Computed properties of Zr4C2SeS (P-6m2)

Zr4C2SeS was built from Zr2CS (P63/mmc) by making a 1 + 1 superlattice of S and Se (0001) planes.

VASP relaxed the cell in r2SCAN, with PBE PAW potentials (C, S, Se, Zr_sv), a 520 eV cutoff, Gaussian smearing of 0.1 eV. A copy was also relaxed with PBEsol (GPAW) and the machine-learned potential MACE-MPA-0.

Computing times, on virtual CPUs of a shared Intel Xeon server
Method | k-points | One run
r2SCAN (VASP) | 13×13×3 | not given
r2SCAN (GPAW) | 13×13×3 | 2.7 min on 8 CPUs
PBEsol (GPAW) | 13×13×3 | 3.4 min on 2 CPUs
rSCAN (GPAW) | 13×13×3 | 3.1 min on 4 CPUs
MACE-MPA-0 | n/a | under 1 s on 1 CPU
One run is the wall time to compute the 8-atom cell from scratch, at fixed geometry with those k-points, plus any analysis of its bands, orbitals and charges, which differs between methods.

The formation energy's elemental references include diamond-cubic C and the S8 molecule. The density of states is a broadened average over interpolated bands, and can be 20% or more from the value at the Fermi level itself. The k-mesh alone can make changes of about 3% in the density of states, so its trend here is hardly resolved.

Formation energy (eV/atom): r2SCAN gives −1.510, PBEsol gives −1.427, MACE-MPA-0 gives −1.290
Volume per atom (Å³): r2SCAN gives 16.01, PBEsol gives 15.44, MACE-MPA-0 gives 16.05
Bulk modulus (GPa): MACE-MPA-0 gives 162
Density of states within 0.4 eV of E_F (states/eV per atom): r2SCAN gives 0.23, PBEsol gives 0.23

It has no band gap in r2SCAN, and the states at the Fermi level are mainly Zr d.

At 0 K, MACE-MPA-0 finds no imaginary vibration in a supercell of 32 atoms.

Hexagonal, P-6m2 (No. 187), with a = 3.454 Å, c = 12.395 Å
C 2g (0, 0, 0.2552)
Se 1c (1/3, 2/3, 0)
S 1f (2/3, 1/3, 1/2)
Zr 2i (2/3, 1/3, 0.1574), 2h (1/3, 2/3, 0.3531)